Relaxed structures: SrTi3O6

In SrTi3O6, every Ti atom was replaced by Zr or Hf. Each began in the structure of SrTi3O6, and the atoms and the lattice relaxed within its symmetry.

SrTi3O6 (P4/mmm), spin-polarized, unstable to distortion according to a learned potential, relaxed in PBEsol+U (VASP):
{"group": "P4/mmm", "cell": {"a": 3.89, "c": 7.768}, "sites": [["O", "1a", 0, 0, 0], ["O", "1b", 0, 0, 0.5], ["O", "4i", 0, 0.5, 0.2428], ["Sr", "1d", 0.5, 0.5, 0.5], ["Ti", "1c", 0.5, 0.5, 0], ["Ti", "2g", 0, 0, 0.246]]}

SrZr3O6 (P4/mmm), unstable to distortion according to a learned potential, relaxed in PBEsol+U (VASP):
{"group": "P4/mmm", "cell": {"a": 4.095, "c": 8.184}, "sites": [["O", "1a", 0, 0, 0], ["O", "1b", 0, 0, 0.5], ["O", "4i", 0, 0.5, 0.2347], ["Sr", "1d", 0.5, 0.5, 0.5], ["Zr", "1c", 0.5, 0.5, 0], ["Zr", "2g", 0, 0, 0.2452]]}

SrHf3O6 (P4/mmm), unstable to distortion according to a learned potential, relaxed in PBEsol (Quantum ESPRESSO):
{"group": "P4/mmm", "cell": {"a": 4.065, "c": 8.128}, "sites": [["Hf", "1c", 0.5, 0.5, 0], ["Hf", "2g", 0, 0, 0.2457], ["O", "1a", 0, 0, 0], ["O", "1b", 0, 0, 0.5], ["O", "4i", 0, 0.5, 0.2363], ["Sr", "1d", 0.5, 0.5, 0.5]]}

SrHf3O6 (P4/mmm), unstable to distortion according to a learned potential, relaxed in PBEsol+U (VASP):
{"group": "P4/mmm", "cell": {"a": 4.058, "c": 8.111}, "sites": [["Hf", "1c", 0.5, 0.5, 0], ["Hf", "2g", 0, 0, 0.2454], ["O", "1a", 0, 0, 0], ["O", "1b", 0, 0, 0.5], ["O", "4i", 0, 0.5, 0.2348], ["Sr", "1d", 0.5, 0.5, 0.5]]}

SrHf3O6 (P4/mmm), held on the lattice of SrTi3O6, relaxed in PBEsol (Quantum ESPRESSO):
{"group": "P4/mmm", "cell": {"a": 3.846, "c": 7.664}, "sites": [["Hf", "1c", 0.5, 0.5, 0], ["Hf", "2g", 0, 0, 0.2468], ["O", "1a", 0, 0, 0], ["O", "1b", 0, 0, 0.5], ["O", "4i", 0, 0.5, 0.2034], ["Sr", "1d", 0.5, 0.5, 0.5]]}

SrHf3O6 (P4/mmm), held on the lattice of SrTi3O6, relaxed in PBEsol+U (VASP):
{"group": "P4/mmm", "cell": {"a": 3.89, "c": 7.767}, "sites": [["Hf", "1c", 0.5, 0.5, 0], ["Hf", "2g", 0, 0, 0.246], ["O", "1a", 0, 0, 0], ["O", "1b", 0, 0, 0.5], ["O", "4i", 0, 0.5, 0.2132], ["Sr", "1d", 0.5, 0.5, 0.5]]}
